Relaxed structures: Hf3NbCN2

One point defect at a time was put into Hf3NbCN2: C vacancy; Nb vacancy; Hf vacancy (site 2 of 3). The perfect cell has 35 atoms. Its lattice was held, and the atoms relaxed.

A neutral C vacancy in Hf3NbCN2 (Imm2), 35-atom cell, relaxed in r2SCAN:
34
Lattice="-2.2794 -6.6675 4.5605 2.2794 6.6675 4.5605 -6.8382 2.2225 4.5605" pbc="T T T"
N -2.279 0.022 2.25
Hf -2.279 -4.445 4.467
Hf -2.262 0.127 4.523
Hf -2.27 4.349 4.539
Hf -4.495 -2.225 4.553
N -4.559 0 4.596
Hf -4.622 2.225 4.553
N -0.01 4.432 4.606
Hf 0 2.223 4.669
Hf -4.605 -4.446 6.729
Hf -4.512 4.446 6.729
N -4.518 -2.224 6.817
C -6.835 0.01 6.82
Hf -4.559 0 6.755
C -2.282 -0.01 6.82
N -4.6 2.224 6.817
N 0 2.223 6.831
C -2.291 4.441 6.804
Hf -0.01 4.47 6.758
Nb -2.279 6.668 6.944
Nb -6.773 -2.21 6.963
Nb -2.284 -2.151 6.984
Nb -6.834 2.151 6.984
Nb -2.345 2.21 6.963
Hf -6.878 0.003 9.127
Hf -2.239 -0.003 9.127
Hf -4.568 2.318 9.099
Hf -4.577 6.54 9.083
N -6.855 -2.218 9.158
N -6.828 2.235 9.166
N -2.263 2.218 9.158
Hf -6.828 2.198 11.318
N -6.838 -0.022 11.371
C -4.547 2.227 11.365

A neutral C vacancy in Hf3NbCN2 (Imm2), 35-atom cell, relaxed in PBEsol:
34
Lattice="-2.2531 -6.6554 4.5358 2.2531 6.6554 4.5358 -6.7594 2.2185 4.5358" pbc="T T T"
N -2.248 0.022 2.243
Hf -2.253 -4.437 4.434
Hf -4.441 -2.223 4.533
Hf -2.237 0.099 4.498
Hf -4.571 2.223 4.533
Hf -2.248 4.365 4.515
N -4.506 0 4.562
Hf 0 2.218 4.628
N -0.011 4.427 4.567
Hf -4.537 -4.439 6.692
Hf -4.506 0 6.709
Hf -4.476 4.439 6.692
Hf -0.012 4.461 6.708
N -4.468 -2.221 6.784
C -6.76 0.001 6.787
C -2.252 -0.001 6.787
N -4.545 2.221 6.784
N 0 2.218 6.787
C -2.273 4.434 6.774
Nb -6.697 -2.211 6.936
Nb -2.315 2.211 6.936
Nb -2.253 6.655 6.926
Nb -2.259 -2.13 6.954
Nb -6.754 2.13 6.954
Hf -4.522 6.556 9.034
N -6.774 -2.214 9.1
Hf -6.803 0 9.083
Hf -2.21 0 9.083
N -6.749 2.228 9.103
N -2.238 2.214 9.1
Hf -4.511 2.29 9.051
Hf -6.747 2.194 11.244
N -6.764 -0.022 11.314
C -4.486 2.222 11.309

A neutral Nb vacancy in Hf3NbCN2 (Imm2), 35-atom cell, relaxed in r2SCAN:
34
Lattice="-2.2794 -6.6675 4.5605 2.2794 6.6675 4.5605 -6.8382 2.2225 4.5605" pbc="T T T"
N -2.407 -0.008 2.242
C -0.002 2.304 2.238
Hf -2.239 -0.014 4.509
Hf -0.018 2.162 4.509
Hf -2.269 -4.371 4.576
Hf -4.559 -2.223 4.569
N -4.577 0.012 4.593
Hf -4.53 2.212 4.572
N 0.015 4.435 4.582
N 0 0 4.694
Hf -4.536 -4.492 6.743
Hf -4.581 0.047 6.743
Hf -4.587 4.41 6.737
Hf 0.028 4.48 6.737
N -4.559 -2.223 6.827
C -6.836 -0.082 6.798
C -2.271 0.022 6.82
Hf 0 0 6.83
N -4.431 2.23 6.803
N 0.033 2.217 6.82
C -2.279 4.445 6.818
Nb -6.836 -2.279 6.948
Nb -2.281 -2.166 6.948
Nb -2.218 2.234 6.973
Nb -2.341 6.656 6.973
N -6.853 -2.213 9.142
Hf -4.559 -2.223 9.101
Hf -2.308 0.01 9.133
Hf -6.82 0.06 9.07
Hf -4.599 2.237 9.07
Hf -4.569 6.594 9.136
N -2.261 2.211 9.153
N -6.871 0.005 11.38
C -4.567 2.201 11.381

A neutral Nb vacancy in Hf3NbCN2 (Imm2), 35-atom cell, relaxed in PBEsol:
34
Lattice="-2.2531 -6.6554 4.5358 2.2531 6.6554 4.5358 -6.7594 2.2185 4.5358" pbc="T T T"
N -2.374 -0.006 2.233
C -0.002 2.295 2.234
Hf -2.244 -4.386 4.546
Hf -4.506 -2.218 4.543
Hf -2.213 -0.003 4.477
Hf -0.008 2.171 4.487
N -4.517 0.008 4.559
Hf -4.48 2.21 4.557
N 0.009 4.431 4.55
N 0 0 4.655
Hf -4.489 -4.479 6.7
Hf -4.523 0.042 6.7
Hf -4.53 4.404 6.697
Hf 0.024 4.469 6.697
N -4.506 -2.218 6.787
C -6.757 -0.077 6.77
C -2.245 0.021 6.782
Hf 0 0 6.78
N -4.386 2.225 6.768
N 0.034 2.21 6.78
C -2.253 4.437 6.786
Nb -6.758 -2.269 6.929
Nb -2.254 -2.168 6.929
Nb -2.189 2.227 6.949
Nb -2.317 6.647 6.949
Hf -6.751 0.048 9.023
Hf -4.547 2.222 9.013
N -6.769 -2.213 9.086
Hf -4.506 -2.218 9.051
Hf -2.28 0.008 9.092
N -2.243 2.21 9.094
Hf -4.515 6.605 9.081
N -6.793 0.008 11.316
C -4.514 2.198 11.318

A neutral Hf vacancy (site 2 of 3) in Hf3NbCN2 (Imm2), 35-atom cell, relaxed in r2SCAN:
34
Lattice="-2.2794 -6.6675 4.5605 2.2794 6.6675 4.5605 -6.8382 2.2225 4.5605" pbc="T T T"
N -2.256 0.023 2.248
C 0 2.223 2.295
Nb 0.003 0.026 2.443
Hf -4.516 -2.251 4.543
Hf -4.602 2.251 4.543
N -4.559 0 4.597
Hf -2.284 -0.014 4.55
N -0.023 -0.019 4.618
Hf 0 2.223 4.56
N 0.023 4.464 4.618
Hf -4.523 -4.442 6.697
Hf -4.559 0 6.729
Hf -0.008 0.022 6.75
Hf -4.595 4.442 6.697
Hf 0.008 4.423 6.75
N -4.55 -2.23 6.818
C -6.851 -0.033 6.841
C -2.266 0.033 6.841
N -4.567 2.23 6.818
N 0 2.223 6.811
C -2.278 4.433 6.837
Nb -6.866 -2.233 6.948
Nb -2.252 2.233 6.948
Nb -2.282 -2.248 7.003
Nb -2.279 6.668 6.964
N -6.766 -2.233 9.125
Hf -4.521 -2.188 9.102
Hf -6.887 -0.036 9.12
Hf -2.231 0.036 9.12
Hf -4.597 2.188 9.102
N -2.352 2.233 9.125
Hf -4.554 6.681 9.111
N -6.861 -0.023 11.369
C -4.56 2.235 11.398

A neutral Hf vacancy (site 2 of 3) in Hf3NbCN2 (Imm2), 35-atom cell, relaxed in PBEsol:
34
Lattice="-2.2531 -6.6554 4.5358 2.2531 6.6554 4.5358 -6.7594 2.2185 4.5358" pbc="T T T"
N -2.236 0.016 2.241
C 0 2.218 2.287
Nb 0.001 0.023 2.436
Hf -4.473 -2.251 4.522
Hf -2.259 -0.015 4.523
Hf 0 2.218 4.537
Hf -4.54 2.251 4.522
N -4.506 0 4.562
N -0.021 -0.018 4.582
N 0.021 4.455 4.582
Hf -4.476 -4.434 6.655
Hf -4.506 0 6.687
Hf -0.005 0.025 6.707
Hf -4.537 4.434 6.655
Hf 0.005 4.412 6.707
N -4.496 -2.224 6.782
C -6.769 -0.026 6.803
C -2.243 0.026 6.803
N -4.516 2.224 6.782
N 0 2.218 6.777
C -2.254 4.429 6.798
Nb -6.782 -2.228 6.93
Nb -2.23 2.228 6.93
Nb -2.253 6.655 6.939
Nb -2.254 -2.241 6.972
Hf -4.472 -2.191 9.048
Hf -4.54 2.191 9.048
N -6.715 -2.226 9.068
Hf -6.809 -0.038 9.071
Hf -2.204 0.038 9.071
N -2.298 2.226 9.068
Hf -4.501 6.671 9.058
N -6.777 -0.016 11.313
C -4.505 2.226 11.334
